Relaxed structures: YInN2

Films of YInN2 with (001) faces were cut to different thicknesses. Each has the bulk's composition, and bare surfaces. The in-plane lattice was held at the bulk's, and all atoms relaxed.

The (001) surface of YInN2 (I41/amd), 4.7 Å film, relaxed in PBE (Quantum ESPRESSO):
8
Lattice="4.8864 0 0 0 4.8864 0 0 0 15.3968" pbc="T T F"
N 2.443 0 6.518
Y 2.443 2.443 6.484
In 0 0 6.617
N 0 2.443 6.627
In 2.443 0 8.779
N 2.443 2.443 8.769
N 0 0 8.879
Y 0 2.443 8.913

The (001) surface of YInN2 (I41/amd), 7.0 Å film, relaxed in PBE (Quantum ESPRESSO):
12
Lattice="4.8864 0 0 0 4.8864 0 0 0 17.7345" pbc="T T F"
N 0 2.443 6.514
Y 2.443 2.443 6.485
In 0 0 6.607
N 2.443 0 6.59
N 2.443 2.443 8.808
N 0 0 8.926
In 2.443 0 8.867
Y 0 2.443 8.867
N 2.443 0 11.144
In 2.443 2.443 11.128
Y 0 0 11.249
N 0 2.443 11.221

The (001) surface of YInN2 (I41/amd), 9.4 Å film, relaxed in PBE (Quantum ESPRESSO):
16
Lattice="4.8864 0 0 0 4.8864 0 0 0 20.0723" pbc="T T F"
N 0 2.443 6.52
Y 2.443 2.443 6.494
In 0 0 6.583
N 2.443 0 6.586
N 2.443 2.443 8.838
N 0 0 8.855
In 2.443 0 8.867
Y 0 2.443 8.857
Y 0 0 11.215
N 2.443 0 11.234
N 0 2.443 11.218
In 2.443 2.443 11.206
In 0 2.443 13.489
N 2.443 2.443 13.486
N 0 0 13.552
Y 2.443 0 13.578
